Cd4Zn2Se3STe2 (Cm)

Cd4Zn2Se3STe2 was built from Cd2ZnS2Te (P3m1; itself made from CdS by substitution) by replacing 75% of the S by Se in an ordered pattern.

How was it computed?
Structure relaxed by PBEsol in the program VASP. Also run on that structure: the hybrid HSE06 (VASP). Relaxed separately: the machine-learned potential MACE-MPA-0.

Computing times, on virtual CPUs of a shared Intel Xeon server
Method | k-points | One run
PBEsol (VASP) | 6×6×6 | 3 min on 4 CPUs
r2SCAN (VASP) | 6×6×6 | 7.8 min on 6 CPUs
HSE06 (VASP) | 4×4×4 | 29 min on 16 CPUs
MACE-MPA-0 | n/a | under 1 s on 1 CPU
One run is the wall time to compute the 12-atom cell from scratch, at fixed geometry with those k-points, plus any analysis of its bands, orbitals and charges, which differs between methods.

Spin-orbit coupling is left out of the properties listed below, though the crystal holds Te. The formation energy's elemental references include the S8 molecule.

Where are the atoms?
The crystal is monoclinic, Cm (No. 8), with a = 22.388 Å, b = 4.252 Å, c = 7.357 Å, β = 109.1°. Its sites are Se 2a (0.8721, 0, 0.874), 2a (0.3704, 0, 0.368), 2a (0.7043, 0, 0.372); S 2a (0.2052, 0, 0.871); Zn 2a (0.1758, 0, 0.521), 2a (0.6757, 0, 0.998); Cd 2a (0.9959, 0, 0.998), 2a (0.4931, 0, 0.491), 2a (0.8284, 0, 0.497), 2a (0.3253, 0, 0.990); Te 2a (0.0518, 0, 0.388), 2a (0.5520, 0, 0.882).

What does the calculation predict?
Method | Band gap (eV) | Formation energy (eV/atom) | Volume per atom (Å³) | Bulk modulus (GPa)
PBEsol | 0.00 | −0.465 | 27.57 | n/a
HSE06 | 0.73 | n/a | n/a | n/a
MACE-MPA-0 | n/a | −0.538 | 29.55 | 40

It has no band gap in PBEsol.

What is known of its stability?
At 0 K, MACE-MPA-0 finds no imaginary vibration in a supercell of 24 atoms. Its PBEsol energy of mixing from Cd2ZnS2Te and Cd2ZnSe2Te in the P3m1 structure is +8 meV/atom.